Computed properties of ZrNb2TaSi8 (C222)

ZrNb2TaSi8 was modelled from ZrTi2TaSi8 (C222; itself made from TiSi2 by substitution) by replacing Ti by Nb.

r2SCAN: meta-GGA DFT (VASP), gave the structure
PET-OMat-S: machine-learned potential, relaxed for itself

Computing times, on virtual CPUs of a shared server
Method | k-points | One run
r2SCAN (VASP) | 8×8×4 | 3.7 min on 4 CPUs
PET-OMat-S | n/a | under 1 s on 1 CPU
One run is the wall time to compute the 12-atom cell from scratch, at fixed geometry with those k-points, plus any analysis of its bands, orbitals and charges, which differs between methods.

The density of states is a broadened average over interpolated bands, and can be 20% or more from the value at the Fermi level itself.

The crystal is orthorhombic (C222). Its primitive cell in POSCAR format:
ZrNb2TaSi8
1.0
2.4314 -4.3602 0
2.4314 4.3602 0
0 0 8.5012
Si Nb Zr Ta
8 2 1 1
Direct
0 0 0.8454
0 0 0.1546
0.5 0 0.0995
0.5 0 0.4024
0.5 0.5 0.3506
0.5 0.5 0.6494
0 0.5 0.5976
0 0.5 0.9005
0.5 0 0.7474
0 0.5 0.2526
0.5 0.5 0
0 0 0.5

Formation energy (eV/atom): r2SCAN gives −0.484, PET-OMat-S gives −0.517
Volume per atom (Å³): r2SCAN gives 15.02, PET-OMat-S gives 15.19
Bulk modulus (GPa): PET-OMat-S gives 160
Density of states within 0.4 eV of E_F (states/eV per atom): r2SCAN gives 0.27

It has no band gap in r2SCAN, and the states at the Fermi level are mainly Nb d, Si p and Ta d.

At 0 K, PET-OMat-S finds no imaginary vibration in a supercell of 48 atoms.